Crystal record: MgCuZn2O4 (Pm)

This crystal was modelled from CdZnO2 (Pmc21; itself made from ZnO by substitution) by making a 1 + 1 superlattice of Cd and Mg (001) planes (on the ordered crystal's own axes), then replacing Cd by Cu.

VASP relaxed the cell in PBEsol, with PBE PAW potentials (O, Mg, Cu, Zn), a 520 eV cutoff, Gaussian smearing of 0.1 eV. A copy was also relaxed with the machine-learned potential MACE-MPA-0.

Computing times, on virtual CPUs of a shared server
Method | k-points | One run
PBEsol (VASP) | 7×11×6 | 4.8 min on 4 CPUs
MACE-MPA-0 | n/a | under 1 s on 1 CPU
One run is the wall time to compute the 8-atom cell from scratch, at fixed geometry with those k-points, plus any analysis of its bands, orbitals and charges, which differs between methods.

The density of states is a broadened average over interpolated bands, and can be 20% or more from the value at the Fermi level itself. PBEsol often misses the gap of magnetic compounds like this one. The spins were started parallel, and another order may lie lower.

The crystal is monoclinic, Pm (No. 6), with a = 5.143 Å, b = 3.250 Å, c = 5.618 Å, β = 90.3°. Its sites are O 1b (0.114, 1/2, 0.169), 1a (0.617, 0, 0.329), 1a (0.118, 0, 0.668), 1b (0.615, 1/2, 0.831); Zn 1b (0.497, 1/2, 0.167), 1b (0.006, 1/2, 0.834); Mg 1a (0.002, 0, 0.333); Cu 1a (0.510, 0, 0.669).

At 0 K, MACE-MPA-0 finds no imaginary vibration in a supercell of 32 atoms.

Formation energy (eV/atom): PBEsol gives −1.498, MACE-MPA-0 gives −1.591
Spin moment per atom (μB): PBEsol gives 0.12
Volume per atom (Å³): PBEsol gives 11.74, MACE-MPA-0 gives 12.25
Bulk modulus (GPa): MACE-MPA-0 gives 122
Density of states at E_F (states/eV per atom): PBEsol gives 0.44

It has no band gap in PBEsol, and the states at the Fermi level are mainly Cu d and O p.